Crystal record: LiCoIrSi (P3m1)

LiCoIrSi was modelled from MnCo2Si (Fm-3m) by replacing Mn by Li, then making a 3 + 3 superlattice of Co and Ir (111) planes.

Method
The DFT code relaxed the cell in r2SCAN, with the DFT code's soft PAW datasets, plane waves to 500 eV, Gaussian smearing of 0.1 eV. A copy was also relaxed with PBEsol and the machine-learned potential SevenNet-0.

Computing times, on virtual CPUs of a shared Intel Xeon server
Method | k-points | One run
r2SCAN | 9×9×3 | 2.1 min on 1 CPU
PBEsol | 9×9×3 | 69 s on 1 CPU
r2SCAN+rVV10 | 9×9×3 | 83 s on 1 CPU
SevenNet-0 | n/a | under 1 s on 1 CPU
One run is the wall time to compute the 12-atom cell from scratch, at fixed geometry with those k-points, plus any analysis of its bands, orbitals and charges, which differs between methods.

The properties listed below are for a state with no moment on Co. The density of states is a broadened average over interpolated bands, and can be 20% or more from the value at the Fermi level itself.

Properties
Method | Formation energy (eV/atom) | Volume per atom (Å³) | Bulk modulus (GPa) | Density of states within 0.4 eV of E_F (states/eV per atom)
r2SCAN | −0.504 | 11.07 | 218 | 0.40
PBEsol | −0.556 | 11.00 | 217 | 0.53
SevenNet-0 | −0.533 | 11.56 | 197 | n/a

It has no band gap in r2SCAN, and the states at the Fermi level are mainly Co d and Ir d.

Stability
At 0 K, PBEsol finds no imaginary vibration at the zone centre.

Structure
data_LiCoIrSi
_symmetry_space_group_name_H-M 'P3m1'
_symmetry_Int_Tables_number 156
_cell_length_a 3.967
_cell_length_b 3.967
_cell_length_c 9.747
_cell_angle_alpha 90
_cell_angle_beta 90
_cell_angle_gamma 120
loop_
_atom_site_label
_atom_site_fract_x
_atom_site_fract_y
_atom_site_fract_z
Si1 0.3333 0.6667 0.8446
Si2 0.6667 0.3333 0.1603
Si3 0 0 0.4947
Li1 0 0 0.0079
Li2 0.3333 0.6667 0.32
Li3 0.6667 0.3333 0.6722
Ir1 0 0 0.7599
Co1 0.3333 0.6667 0.0823
Ir2 0.6667 0.3333 0.4076
Co2 0.6667 0.3333 0.9242
Co3 0 0 0.2434
Ir3 0.3333 0.6667 0.5829